Relaxed structures: WMoS3Se

In WMoS3Se, one W atom in 4 was replaced by Cr, Nb or Ta. All runs used one cell of 24 atoms, in which the atoms and the lattice relaxed.

Cr substituting for W in WMoS3Se (P3m1), 1 in 4, relaxed in rev-vdW-DF2 (VASP) (doubtful):
{"group": "P3m1", "cell": {"a": 6.375, "c": 12.498}, "sites": [["Cr", "1c", "2/3", "1/3", 0.7525], ["Mo", "1a", 0, 0, 0.2424], ["Mo", "3d", 0.5, 0, 0.2424], ["S", "1a", 0, 0, 0.6272], ["S", "1a", 0, 0, 0.8785], ["S", "1c", "2/3", "1/3", 0.1186], ["S", "3d", 0.1668, 0.3335, 0.1184], ["S", "3d", 0.5051, 0.0102, 0.6309], ["S", "3d", 0.5052, 0.0104, 0.8747], ["Se", "1c", "2/3", "1/3", 0.3807], ["Se", "3d", 0.1667, 0.3335, 0.3809], ["W", "3d", 0.1668, 0.3336, 0.7528]]}

Nb substituting for W in WMoS3Se (P3m1), 1 in 4, relaxed in rev-vdW-DF2 (VASP):
{"group": "P3m1", "cell": {"a": 6.455, "c": 12.367}, "sites": [["Mo", "1a", 0, 0, 0.242], ["Mo", "3d", 0, 0.5, 0.2422], ["Nb", "1c", "2/3", "1/3", 0.753], ["S", "1a", 0, 0, 0.6283], ["S", "1a", 0, 0, 0.8773], ["S", "1c", "2/3", "1/3", 0.1185], ["S", "3d", 0.0049, 0.5025, 0.8791], ["S", "3d", 0.005, 0.5025, 0.6263], ["S", "3d", 0.1668, 0.3335, 0.1184], ["Se", "1c", "2/3", "1/3", 0.381], ["Se", "3d", 0.1666, 0.3333, 0.381], ["W", "3d", 0.1675, 0.3351, 0.753]]}

Ta substituting for W in WMoS3Se (P3m1), 1 in 4, relaxed in rev-vdW-DF2 (VASP):
{"group": "P3m1", "cell": {"a": 6.455, "c": 12.38}, "sites": [["Mo", "1a", 0, 0, 0.2422], ["Mo", "3d", 0, 0.5, 0.2423], ["S", "1a", 0, 0, 0.6281], ["S", "1a", 0, 0, 0.8773], ["S", "1c", "2/3", "1/3", 0.1187], ["S", "3d", 0.0043, 0.5021, 0.8789], ["S", "3d", 0.0044, 0.5022, 0.6264], ["S", "3d", 0.1667, 0.3335, 0.1187], ["Se", "1c", "2/3", "1/3", 0.381], ["Se", "3d", 0.1666, 0.3333, 0.3809], ["Ta", "1c", "2/3", "1/3", 0.7528], ["W", "3d", 0.1671, 0.3342, 0.7528]]}
